Relaxed structures from a DFT study of interstitial Ru in InP (F-43m)

They can include metastable forms and reference structures, such as a clean host or a free molecule. Learned potentials proposed many of the starting structures, and made any amorphous part.

A periodic cell (In27P27Ru, charge +1, atomic moments summing to 0.8 μB), relaxed in r2SCAN+rVV10:
55
Lattice="-8.8286 0 8.8286 0 8.8286 8.8286 -8.8286 8.8286 0" pbc="T T T"
Ru -6.198 6.206 2.626
In -0.008 2.945 2.94
P -4.413 4.414 4.41
P -10.307 10.291 4.398
P -7.337 7.247 4.482
In -2.969 8.793 5.854
In -8.834 8.891 5.89
In -5.888 11.744 5.858
In -11.761 11.775 5.891
In -8.83 14.683 5.866
In -5.874 5.828 5.977
P -13.252 10.288 7.343
P -7.384 4.365 7.368
P -10.295 7.349 7.352
P -4.407 7.338 7.366
P -7.337 10.302 7.38
P -10.284 13.228 7.365
In -5.882 2.943 8.812
In -8.829 5.875 8.824
In -5.886 8.801 8.832
In -0.034 8.823 8.789
In -11.756 8.89 8.811
In -8.8 11.817 8.844
In -2.956 11.752 8.815
In -11.784 14.684 8.817
P -16.246 10.328 10.233
P -10.283 4.366 10.268
P -13.166 7.25 10.321
P -7.356 7.329 10.295
P -10.269 10.304 10.311
P -4.398 10.26 10.288
P -13.246 13.217 10.294
P -10.351 16.201 10.259
P -7.247 13.225 10.408
In -14.802 8.922 11.672
In -11.672 5.827 11.781
In -8.82 8.802 11.764
In -11.795 11.742 11.761
In -5.831 11.66 11.821
In -14.713 14.698 11.764
In -8.975 14.787 11.78
In -11.785 17.643 11.779
P -10.283 7.337 13.246
P -13.279 10.24 13.203
P -16.181 13.218 13.232
P -10.322 13.208 13.226
P -13.237 16.154 13.241
P -7.364 10.26 13.252
In -8.836 11.752 14.693
In -11.767 14.7 14.713
In -14.702 17.641 14.693
P -10.335 10.281 16.144
P -16.22 16.201 16.13
P -13.253 13.21 16.162
In -14.695 14.793 17.508

A periodic cell (In27P27Ru, atomic moments summing to 1.6 μB), relaxed in r2SCAN+rVV10:
55
Lattice="-8.8286 0 8.8286 0 8.8286 8.8286 -8.8286 8.8286 0" pbc="T T T"
In -5.901 8.777 2.924
In -5.872 2.938 2.972
In -2.943 5.846 2.951
P -7.317 7.253 4.397
P -10.33 10.116 4.368
P -4.353 4.349 4.452
Ru -8.794 11.369 5.481
In -5.878 0.014 5.883
In -5.848 5.819 5.892
In -8.851 8.595 5.86
In -2.966 8.811 5.879
In -11.629 11.788 5.936
P -7.364 4.378 7.346
P -13.183 10.293 7.322
P -7.554 10.308 7.304
P -10.374 7.254 7.356
P -4.457 7.367 7.354
P -10.286 13.329 7.452
In -5.976 8.886 8.748
In -8.856 5.841 8.813
In -11.784 8.796 8.82
In -0.017 8.832 8.821
In -14.677 11.746 8.774
In -2.979 11.755 8.802
In -5.912 14.686 8.828
In -2.992 5.947 8.871
In -8.87 11.774 8.912
P -7.42 7.374 10.244
P -16.133 10.264 10.244
P -10.324 4.372 10.28
P -13.238 7.303 10.292
P -10.352 10.275 10.318
P -4.479 10.293 10.253
P -13.282 13.233 10.295
P -7.354 13.227 10.335
P -10.296 16.193 10.32
In -8.779 2.914 11.641
In -5.957 5.902 11.705
In -3.053 8.795 11.69
In -8.856 8.823 11.772
In -11.821 11.761 11.765
In -8.86 14.681 11.774
P -10.321 7.343 13.241
P -13.269 10.254 13.22
P -7.369 10.284 13.238
P -10.338 13.21 13.236
P -13.304 16.153 13.217
P -16.239 13.284 13.257
In -14.745 11.733 14.627
In -8.833 5.948 14.743
In -8.849 11.755 14.701
In -11.857 14.661 14.682
P -10.323 10.281 16.174
P -13.319 13.184 16.164
P -16.166 16.212 16.209

A periodic cell (In27P27Ru, atomic moments summing to 1.6 μB), relaxed in r2SCAN+rVV10:
55
Lattice="-8.8286 0 8.8286 0 8.8286 8.8286 -8.8286 8.8286 0" pbc="T T T"
In -2.949 5.855 2.922
In -8.791 5.929 2.987
In -11.7 8.812 2.99
In -5.957 2.942 3.065
P -4.403 4.383 4.42
P -10.26 10.308 4.425
P -7.314 7.384 4.453
In -11.735 5.949 5.834
In -5.872 5.857 5.884
In -14.71 8.823 5.886
In -8.772 8.898 5.925
In -11.751 11.763 5.892
P -4.364 7.285 7.337
P -10.261 7.374 7.34
P -7.353 4.393 7.354
P -13.229 10.283 7.35
P -7.211 10.334 7.369
P -10.244 13.196 7.356
In -8.855 5.849 8.81
In -14.708 5.911 8.799
In -5.881 8.654 8.81
In -11.763 8.809 8.814
In -14.702 11.761 8.82
In -11.713 14.681 8.827
In -8.829 11.752 8.898
Ru -5.916 11.43 9.238
P -10.34 4.376 10.257
P -13.23 7.34 10.288
P -7.383 7.289 10.295
P -4.364 10.157 10.3
P -16.181 10.286 10.281
P -10.295 10.258 10.305
P -13.214 13.224 10.285
P -7.359 13.304 10.281
P -10.267 16.17 10.303
In -8.837 2.948 11.727
In -14.7 8.824 11.747
In -14.693 14.697 11.749
In -8.814 8.804 11.765
In -11.737 11.773 11.758
P -10.3 7.322 13.222
P -13.198 10.274 13.201
P -16.188 13.236 13.198
P -10.271 13.245 13.234
P -13.248 16.196 13.213
P -7.405 10.274 13.293
In -14.67 11.779 14.612
In -11.762 8.807 14.699
In -8.865 11.763 14.749
In -17.644 14.696 14.693
P -13.242 13.313 16.08
P -10.344 10.293 16.194
P -16.199 16.185 16.158
In -8.836 8.832 17.636
In -11.859 11.801 17.59

A periodic cell (In27P27Ru, charge -1, atomic moments summing to 0.8 μB), relaxed in r2SCAN+rVV10:
55
Lattice="-8.8286 0 8.8286 0 8.8286 8.8286 -8.8286 8.8286 0" pbc="T T T"
In -2.932 2.93 0.014
In -5.863 8.81 2.947
P -4.329 4.315 4.33
P -10.218 10.221 4.344
P -7.314 7.299 4.399
In -5.801 5.79 5.778
In -11.693 11.693 5.814
In -8.774 8.775 5.879
In -5.885 11.76 5.885
In -8.776 3.089 6.007
In -3.068 8.811 6.002
P -10.294 7.341 7.338
P -13.154 10.207 7.28
P -7.329 10.263 7.349
P -10.203 13.144 7.278
P -4.472 7.162 7.433
P -7.165 4.5 7.472
In -11.727 8.81 8.834
In -14.631 11.635 8.759
In -8.802 11.717 8.828
In -11.641 14.618 8.752
In -8.867 5.988 8.9
In -5.968 8.835 8.916
Ru -6.211 6.2 9.161
P -13.374 13.365 10.1
P -10.27 4.394 10.282
P -13.214 7.333 10.294
P -16.149 10.249 10.269
P -4.397 10.259 10.283
P -10.383 10.382 10.316
P -7.339 13.204 10.293
P -10.268 16.132 10.269
P -7.565 7.514 10.55
In -17.6 11.759 11.723
In -11.913 11.932 11.707
In -11.754 17.604 11.726
In -11.724 5.87 11.753
In -5.949 5.992 11.839
In -5.879 11.716 11.755
In -8.82 14.682 11.772
In -9.004 9.001 11.936
P -13.24 10.305 13.239
P -16.159 13.22 13.23
P -10.303 13.221 13.245
P -10.385 7.361 13.331
P -7.37 10.37 13.325
P -13.206 16.173 13.255
In -8.806 5.876 14.67
In -5.884 8.814 14.679
In -11.758 14.699 14.713
P -10.297 10.302 16.186
P -13.231 13.222 16.189
P -16.173 16.163 16.165
In -8.827 8.815 17.633
In -14.704 14.703 17.652

A periodic cell (In27P27Ru, charge -1, atomic moments summing to 0.8 μB), relaxed in r2SCAN+rVV10:
55
Lattice="-8.8286 0 8.8286 0 8.8286 8.8286 -8.8286 8.8286 0" pbc="T T T"
In -2.957 5.848 2.954
In -8.844 11.73 2.954
In -8.835 5.989 3.158
P -4.422 4.35 4.422
P -7.25 7.413 4.428
P -10.326 10.265 4.438
In -5.877 5.844 5.88
In -8.835 8.788 5.869
In -11.776 11.761 5.949
In -8.875 14.671 5.911
P -7.227 10.201 7.232
P -4.417 7.405 7.255
P -7.351 4.383 7.359
P -10.297 7.312 7.355
P -13.259 10.249 7.379
P -10.258 13.184 7.42
In -8.737 11.473 8.718
In -8.831 5.849 8.834
In -3.163 5.949 8.831
In -11.803 8.746 8.828
In -5.861 8.784 8.834
In -14.753 11.712 8.839
In -2.956 11.732 8.837
In -8.865 17.624 8.846
In -5.924 14.666 8.865
Ru -9.484 13.992 9.504
P -10.24 10.137 10.231
P -10.307 4.375 10.305
P -13.264 7.305 10.314
P -7.344 7.311 10.299
P -16.211 10.25 10.312
P -4.432 10.265 10.327
P -13.353 13.228 10.295
P -7.426 13.18 10.257
P -10.328 16.173 10.31
In -11.078 12.387 11.095
In -8.826 8.754 11.791
In -14.594 8.926 11.8
In -5.946 11.763 11.768
In -14.77 14.663 11.817
In -11.817 17.596 11.818
P -13.041 10.495 13.028
P -10.316 7.314 13.252
P -7.378 10.256 13.253
P -16.225 13.194 13.277
P -13.283 16.12 13.285
P -10.278 13.259 13.358
In -11.811 8.928 14.583
In -14.597 11.723 14.59
In -8.834 11.725 14.746
In -14.746 17.627 14.737
In -11.818 14.668 14.776
P -10.317 10.262 16.193
P -13.282 13.194 16.22
P -16.21 16.145 16.203

A periodic cell (In27P27Ru, atomic moments summing to 1.6 μB), relaxed in r2SCAN+rVV10:
55
Lattice="-8.8286 0 8.8286 0 8.8286 8.8286 -8.8286 8.8286 0" pbc="T T T"
Ru -6.14 5.935 2.595
In -5.902 8.793 2.896
In -8.824 11.759 2.939
In -8.88 5.918 2.983
P -4.51 4.487 4.37
P -10.319 10.314 4.407
P -7.308 7.296 4.493
In -2.978 3.012 5.837
In -8.828 8.848 5.852
In -2.954 8.811 5.886
In -5.883 11.737 5.863
In -5.896 5.872 6.034
P -10.293 7.336 7.323
P -13.258 10.325 7.312
P -10.312 13.252 7.341
P -7.383 4.365 7.411
P -4.384 7.355 7.415
P -7.351 10.281 7.35
In -8.855 5.883 8.837
In -5.896 8.826 8.843
In -0.002 8.817 8.82
In -11.767 8.867 8.75
In -8.864 11.759 8.774
In -2.954 11.761 8.822
In -14.708 11.744 8.85
In -11.75 14.701 8.865
P -10.303 4.38 10.3
P -13.158 7.349 10.269
P -7.365 7.336 10.303
P -16.192 10.269 10.301
P -10.301 10.281 10.278
P -4.414 10.29 10.303
P -13.235 13.218 10.309
P -7.366 13.179 10.261
P -10.298 16.197 10.317
In -11.727 5.891 11.751
In -8.842 8.819 11.76
In -2.951 8.834 11.771
In -11.776 11.727 11.767
In -5.902 11.729 11.764
In -14.715 14.7 11.767
P -13.254 10.249 13.224
P -7.374 10.281 13.238
P -16.184 13.224 13.241
P -10.302 13.203 13.231
P -13.24 16.171 13.232
P -10.292 7.347 13.255
In -5.884 8.831 14.684
In -8.83 11.76 14.715
In -17.646 14.71 14.71
In -11.763 14.693 14.687
P -13.228 13.209 16.145
P -10.31 10.283 16.18
P -16.185 16.203 16.154
In -14.671 14.744 17.537

A periodic cell (In64P64Ru, charge +1, atomic moments summing to 2.4 μB), relaxed in r2SCAN+rVV10:
129
Lattice="-11.7714 0 11.7714 0 11.7714 11.7714 -11.7714 11.7714 0" pbc="T T T"
In -0.007 0.013 0.005
In -2.952 2.955 0.01
Ru -6.078 5.926 2.552
In -2.944 0.006 2.951
In -5.873 2.896 2.987
In -11.77 14.714 2.954
P -4.432 4.451 4.436
P -7.274 7.281 4.415
P -10.291 10.29 4.404
P -13.244 13.246 4.422
In -8.825 2.945 5.899
In -8.825 8.821 5.872
In -2.931 8.834 5.906
In -17.648 11.771 5.891
In -11.767 11.766 5.886
In -14.698 14.724 5.909
In -5.86 5.876 6.022
P -10.284 7.337 7.342
P -7.341 10.278 7.339
P -10.293 13.237 7.349
P -7.366 4.391 7.399
P -4.377 7.377 7.407
P -13.24 10.292 7.351
P -16.183 13.246 7.36
P -13.228 16.194 7.37
In -8.829 0.01 8.832
In -11.776 2.952 8.837
In -11.759 8.828 8.81
In -8.831 11.749 8.804
In -14.703 11.775 8.821
In -11.769 14.704 8.821
In -8.832 5.885 8.852
In -5.883 8.837 8.853
In -17.646 14.7 8.854
In -14.691 17.652 8.86
P -10.304 4.415 10.313
P -13.231 7.336 10.281
P -7.356 7.358 10.31
P -16.199 10.309 10.286
P -10.296 10.292 10.292
P -4.411 10.311 10.31
P -19.132 13.242 10.312
P -13.238 13.241 10.299
P -7.343 13.222 10.271
P -16.18 16.184 10.312
P -10.308 16.206 10.278
P -13.235 19.142 10.311
In -14.68 8.859 11.706
In -8.867 14.677 11.683
In -11.768 5.888 11.781
In -20.606 8.845 11.768
In -8.829 8.831 11.775
In -2.944 8.835 11.778
In -17.651 11.786 11.772
In -11.768 11.767 11.76
In -5.886 11.774 11.779
In -20.6 14.72 11.781
In -14.708 14.712 11.774
In -17.655 17.658 11.778
In -11.78 17.657 11.767
P -13.242 4.411 13.248
P -10.3 7.359 13.246
P -19.141 10.319 13.235
P -13.242 10.294 13.238
P -7.357 10.303 13.242
P -16.182 13.244 13.246
P -10.292 13.245 13.232
P -4.415 13.249 13.249
P -22.077 13.25 13.247
P -7.402 16.117 13.241
P -19.127 16.188 13.247
P -13.238 16.187 13.241
P -16.184 19.132 13.244
P -10.322 19.156 13.228
P -13.251 22.086 13.245
P -16.137 7.37 13.262
In -14.646 5.89 14.749
In -8.826 5.89 14.716
In -11.765 8.834 14.714
In -5.885 8.832 14.712
In -17.657 8.916 14.711
In -20.608 11.79 14.718
In -14.706 11.776 14.706
In -8.826 11.774 14.708
In -17.654 14.72 14.713
In -11.774 14.708 14.701
In -14.714 17.659 14.709
In -8.938 17.675 14.716
In -11.794 20.617 14.715
P -13.219 7.375 16.216
P -16.164 10.306 16.201
P -10.301 10.312 16.18
P -19.123 13.244 16.183
P -13.236 13.24 16.181
P -7.367 13.232 16.208
P -22.07 16.189 16.186
P -16.181 16.188 16.182
P -10.314 16.169 16.2
P -19.127 19.134 16.182
P -13.243 19.128 16.181
P -16.188 22.074 16.183
In -8.826 8.84 17.644
In -20.599 14.714 17.649
In -14.711 14.715 17.645
In -17.655 17.662 17.645
In -14.714 20.603 17.647
In -17.656 11.779 17.656
In -11.766 11.78 17.66
In -23.527 17.657 17.669
In -11.785 17.657 17.657
P -13.237 10.315 19.138
P -16.177 13.241 19.119
P -10.304 13.252 19.138
P -19.128 16.189 19.114
P -13.244 16.181 19.124
P -16.185 19.132 19.118
P -22.072 19.151 19.119
P -19.138 22.089 19.117
In -11.769 8.838 20.603
In -14.714 11.781 20.607
In -17.661 14.709 20.57
In -20.612 17.659 20.56
In -14.715 17.657 20.577
In -17.653 20.627 20.558
P -16.186 16.175 22.048
P -19.165 19.177 22.011
P -13.251 13.257 22.08
P -22.078 22.087 22.075
In -17.655 17.73 23.378

A periodic cell (In64P64Ru, charge +2), relaxed in r2SCAN+rVV10:
129
Lattice="-11.7714 0 11.7714 0 11.7714 11.7714 -11.7714 11.7714 0" pbc="T T T"
In -2.913 2.907 0.03
In -5.799 5.8 0.089
In -8.719 8.717 0.115
In -5.859 2.906 2.978
In -8.808 5.864 2.958
In -2.912 5.853 2.979
In -11.758 8.823 2.954
In -5.868 8.805 2.959
In -14.703 11.756 2.956
In -8.825 11.756 2.956
In -11.762 14.701 2.959
P -4.403 4.396 4.443
P -7.355 7.35 4.42
P -10.296 10.293 4.421
P -13.231 13.225 4.43
In -8.836 3.007 5.846
In -3.018 8.831 5.845
In -11.78 5.906 5.879
In -5.888 5.881 5.887
In -14.705 8.823 5.903
In -8.826 8.822 5.89
In -11.759 11.758 5.901
In -5.912 11.779 5.88
In -14.701 14.7 5.899
In -8.827 14.705 5.904
P -7.365 4.418 7.355
P -10.306 7.359 7.354
P -4.428 7.36 7.356
P -13.238 10.293 7.365
P -7.365 10.304 7.354
P -16.207 13.213 7.375
P -10.296 13.238 7.366
P -13.218 16.206 7.375
In -8.927 0.216 8.732
In -0.223 8.929 8.735
In -11.817 3.009 8.824
In -5.894 2.953 8.819
In -8.838 5.893 8.822
In -2.961 5.89 8.819
In -11.77 8.822 8.835
In -5.903 8.833 8.822
In -14.704 11.755 8.836
In -8.825 11.769 8.837
In -3.016 11.808 8.824
In -11.759 14.705 8.836
In -14.703 5.865 8.853
In -17.546 8.719 8.94
In -5.866 14.697 8.853
In -8.716 17.537 8.944
P -10.307 4.419 10.294
P -13.24 7.35 10.307
P -7.37 7.362 10.292
P -16.157 10.297 10.334
P -10.307 10.304 10.297
P -4.426 10.299 10.294
P -19.149 13.235 10.285
P -7.353 13.237 10.309
P -13.256 13.254 10.291
P -16.199 16.193 10.292
P -10.298 16.152 10.337
P -13.24 19.145 10.283
In -8.843 2.954 11.767
In -11.775 5.881 11.773
In -5.903 5.895 11.759
In -14.703 8.806 11.792
In -8.839 8.833 11.76
In -2.961 8.837 11.767
In -17.67 11.753 11.762
In -11.78 11.778 11.751
In -5.887 11.767 11.775
In -14.725 14.724 11.76
In -8.808 14.697 11.796
In -11.754 17.67 11.761
P -10.306 7.36 13.234
P -13.269 10.328 13.222
P -7.366 10.298 13.236
P -22.059 13.213 13.225
P -16.22 13.262 13.213
P -10.331 13.263 13.225
P -19.142 16.193 13.234
P -13.262 16.217 13.213
P -16.199 19.133 13.233
P -13.218 22.053 13.222
P -13.22 4.397 13.259
P -16.141 7.335 13.291
P -19.097 10.296 13.277
P -4.403 13.213 13.258
P -7.336 16.139 13.289
P -10.298 19.095 13.276
In -11.816 8.831 14.645
In -8.837 11.806 14.648
In -8.844 5.89 14.701
In -5.895 8.835 14.701
In -14.748 11.795 14.684
In -17.674 14.724 14.708
In -11.797 14.744 14.685
In -14.725 17.671 14.707
P -10.39 10.381 16.079
P -13.29 13.286 16.142
P -13.238 7.396 16.195
P -16.211 10.329 16.163
P -7.399 13.23 16.194
P -19.143 13.255 16.177
P -22.06 16.206 16.216
P -16.219 16.217 16.17
P -10.33 16.205 16.164
P -19.149 19.143 16.193
P -13.256 19.139 16.177
P -16.209 22.053 16.213
In -8.921 8.928 17.443
In -11.785 5.928 17.65
In -11.823 11.818 17.608
In -5.921 11.783 17.645
In -14.747 14.744 17.635
In -17.671 17.669 17.679
P -13.357 10.384 19.04
P -10.39 13.349 19.044
P -16.209 13.264 19.1
P -19.095 16.151 19.134
P -13.269 16.208 19.101
P -16.156 19.096 19.133
P -21.909 19.11 19.295
P -19.119 21.911 19.287
Ru -21.043 21.032 20.166
P -13.24 13.233 22.032
P -16.143 16.139 22.095
P -21.916 21.91 22.089
P -19.034 19.032 22.169
In -11.788 11.784 23.507

A periodic cell (In64P64Ru, atomic moments summing to 1.6 μB), relaxed in r2SCAN+rVV10:
129
Lattice="-11.7714 0 11.7714 0 11.7714 11.7714 -11.7714 11.7714 0" pbc="T T T"
In -0.029 0.025 0.032
In -2.954 2.956 0.014
In -8.859 8.862 0.055
In -8.826 5.893 2.937
In -5.89 8.828 2.938
In -2.958 0.02 2.959
In -5.899 2.954 2.957
In -0.014 2.956 2.957
In -2.955 5.895 2.957
In -11.783 8.842 2.951
In -8.839 11.785 2.95
P -4.426 4.425 4.428
P -7.361 7.365 4.414
P -10.306 10.311 4.419
P -13.255 13.259 4.428
In -8.825 2.944 5.892
In -2.955 2.954 5.902
In -11.755 5.883 5.875
In -5.895 5.897 5.896
In -14.681 8.828 5.866
In -8.832 8.835 5.885
In -2.939 8.828 5.891
In -11.78 11.78 5.89
In -8.823 14.675 5.864
P -7.361 4.421 7.364
P -10.298 7.359 7.355
P -4.414 7.365 7.362
P -13.243 10.306 7.36
P -7.353 10.302 7.354
P -16.197 13.237 7.357
P -10.303 13.244 7.361
P -13.233 16.199 7.355
In -5.889 2.943 8.828
In -11.783 2.955 8.841
In -14.677 5.87 8.823
In -8.833 5.889 8.835
In -2.937 5.892 8.827
In -17.544 8.77 8.787
In -11.768 8.83 8.826
In -5.884 8.834 8.833
In -14.719 11.775 8.831
In -8.825 11.771 8.827
In -2.95 11.785 8.84
In -11.774 14.718 8.83
In -5.863 14.675 8.824
In -8.772 17.53 8.775
In -8.867 0.054 8.869
In -0.055 8.864 8.864
P -10.31 4.427 10.31
P -13.243 7.367 10.302
P -7.351 7.357 10.3
P -16.189 10.296 10.296
P -10.293 10.298 10.296
P -4.42 10.311 10.307
P -13.237 13.239 10.297
P -7.359 13.244 10.304
P -19.132 13.267 10.32
P -16.173 16.179 10.289
P -10.293 16.188 10.294
P -13.264 19.134 10.322
In -8.84 2.955 11.784
In -11.781 5.896 11.782
In -14.72 8.83 11.774
In -8.822 8.828 11.771
In -2.951 8.843 11.785
In -17.666 11.765 11.764
In -11.765 11.767 11.767
In -5.889 11.78 11.782
In -14.706 14.71 11.767
In -8.828 14.719 11.775
In -17.644 17.651 11.757
In -11.761 17.668 11.762
P -16.198 7.355 13.235
P -10.301 7.366 13.245
P -13.236 10.297 13.238
P -7.358 10.305 13.246
P -16.176 13.23 13.228
P -10.295 13.24 13.239
P -19.108 16.178 13.231
P -13.225 16.18 13.227
P -7.353 16.199 13.235
P -16.173 19.114 13.234
P -13.255 4.429 13.256
P -19.131 10.323 13.265
P -22.084 13.263 13.26
P -4.426 13.26 13.255
P -10.321 19.134 13.264
P -13.265 22.088 13.265
In -8.822 5.87 14.68
In -11.772 8.83 14.721
In -5.865 8.827 14.685
In -14.707 11.767 14.708
In -8.827 11.775 14.72
In -17.637 14.706 14.704
In -11.764 14.71 14.71
In -14.701 17.639 14.703
P -19.09 19.092 16.126
P -13.234 7.356 16.199
P -16.176 10.29 16.175
P -10.294 10.297 16.189
P -19.107 13.232 16.172
P -13.228 13.231 16.178
P -7.355 13.238 16.199
P -22.048 16.183 16.181
P -16.175 16.18 16.177
P -10.287 16.181 16.177
P -13.232 19.115 16.173
P -16.184 22.061 16.186
In -8.786 8.773 17.55
In -17.647 11.756 17.648
In -14.702 14.707 17.64
In -11.762 11.765 17.668
In -23.505 17.651 17.656
In -17.654 17.654 17.656
In -17.658 23.509 17.662
P -13.265 10.323 19.131
P -16.171 13.232 19.108
P -10.318 13.268 19.134
P -19.083 16.115 19.084
P -13.228 16.179 19.109
P -16.121 19.091 19.089
P -22.142 19.178 19.18
P -19.184 22.131 19.186
Ru -20.213 20.191 20.221
P -16.178 16.183 22.048
P -13.258 13.262 22.085
P -19.176 19.176 22.145
P -22.105 22.101 22.108
In -17.652 17.65 23.506

A periodic cell (In64P64Ru, charge -1, atomic moments summing to 0.8 μB), relaxed in r2SCAN+rVV10:
129
Lattice="-11.7714 0 11.7714 0 11.7714 11.7714 -11.7714 11.7714 0" pbc="T T T"
In -0.039 0.055 0.042
In -8.856 8.854 0.018
In -5.904 2.979 2.94
In -11.781 8.841 2.94
In -2.962 0.027 2.963
P -4.417 4.43 4.419
P -7.359 7.366 4.412
P -10.307 10.31 4.415
P -13.252 13.267 4.43
In -8.829 2.935 5.896
In -2.942 2.974 5.908
In -11.762 5.883 5.881
In -5.889 5.898 5.891
In -14.68 8.825 5.858
In -8.829 8.838 5.882
In -11.775 11.784 5.886
P -16.192 13.246 7.348
P -7.356 4.416 7.361
P -10.296 7.36 7.356
P -4.408 7.364 7.362
P -13.243 10.306 7.352
P -7.353 10.306 7.356
P -10.3 13.251 7.354
P -13.218 16.221 7.353
In -11.777 2.946 8.839
In -14.684 5.869 8.828
In -8.829 5.886 8.833
In -11.77 8.834 8.823
In -5.878 8.838 8.831
In -14.734 11.766 8.825
In -8.823 11.784 8.824
In -17.663 14.704 8.832
In -11.772 14.729 8.828
In -8.768 17.526 8.755
In -14.701 17.667 8.836
In -8.858 0.01 8.867
In -0.01 8.857 8.864
P -10.303 4.421 10.309
P -13.239 7.365 10.301
P -7.35 7.36 10.298
P -16.197 10.275 10.282
P -10.291 10.304 10.293
P -4.411 10.31 10.31
P -13.242 13.235 10.283
P -19.138 13.258 10.321
P -7.353 13.251 10.303
P -16.179 16.181 10.291
P -10.285 16.181 10.292
P -13.254 19.14 10.325
In -14.744 2.987 11.783
In -11.774 5.896 11.778
In -14.715 8.841 11.772
In -8.82 8.834 11.77
In -17.667 11.754 11.753
In -11.765 11.779 11.764
In -5.884 11.784 11.777
In -20.605 14.719 11.785
In -14.708 14.706 11.762
In -8.829 14.724 11.778
In -17.647 17.653 11.763
In -11.755 17.665 11.758
In -14.71 20.612 11.785
P -16.192 7.377 13.239
P -10.294 7.365 13.242
P -13.226 10.304 13.237
P -7.349 10.305 13.244
P -16.177 13.222 13.223
P -10.287 13.232 13.245
P -19.112 16.177 13.235
P -13.222 16.172 13.225
P -7.357 16.22 13.221
P -16.165 19.114 13.231
P -13.254 4.44 13.256
P -19.137 10.318 13.253
P -22.088 13.282 13.277
P -4.427 13.267 13.253
P -10.321 19.138 13.258
P -13.268 22.098 13.27
In -11.781 2.985 14.744
In -14.727 5.919 14.723
In -8.82 5.872 14.688
In -17.661 8.846 14.712
In -11.761 8.839 14.722
In -5.857 8.824 14.681
In -20.609 11.781 14.709
In -14.704 11.768 14.711
In -8.824 11.766 14.731
In -17.637 14.701 14.7
In -11.761 14.706 14.713
In -14.697 17.635 14.701
In -8.836 17.666 14.708
P -19.082 19.096 16.118
P -13.241 7.376 16.188
P -16.181 10.305 16.188
P -10.272 10.276 16.207
P -19.117 13.232 16.166
P -13.217 13.221 16.185
P -7.352 13.256 16.183
P -22.058 16.213 16.201
P -16.17 16.17 16.176
P -10.291 16.181 16.186
P -13.228 19.115 16.168
P -16.184 22.061 16.185
In -20.595 14.691 17.627
In -14.695 14.701 17.645
In -20.501 20.566 17.593
In -11.725 5.954 17.676
In -14.705 8.844 17.666
In -17.651 11.777 17.655
In -11.746 11.754 17.676
In -17.649 17.657 17.651
In -17.665 23.523 17.65
P -13.247 10.317 19.143
P -16.163 13.233 19.123
P -10.311 13.256 19.145
P -19.071 16.102 19.074
P -13.229 16.176 19.12
P -16.108 19.089 19.081
P -22.102 19.139 19.233
P -19.137 22.164 19.182
Ru -20.218 20.211 20.209
In -17.572 20.562 20.502
In -14.705 11.782 20.612
In -17.625 14.692 20.601
P -13.274 13.284 22.093
P -16.205 16.218 22.065
P -19.223 19.16 22.085
P -22.127 22.127 22.135
In -17.691 17.731 23.499
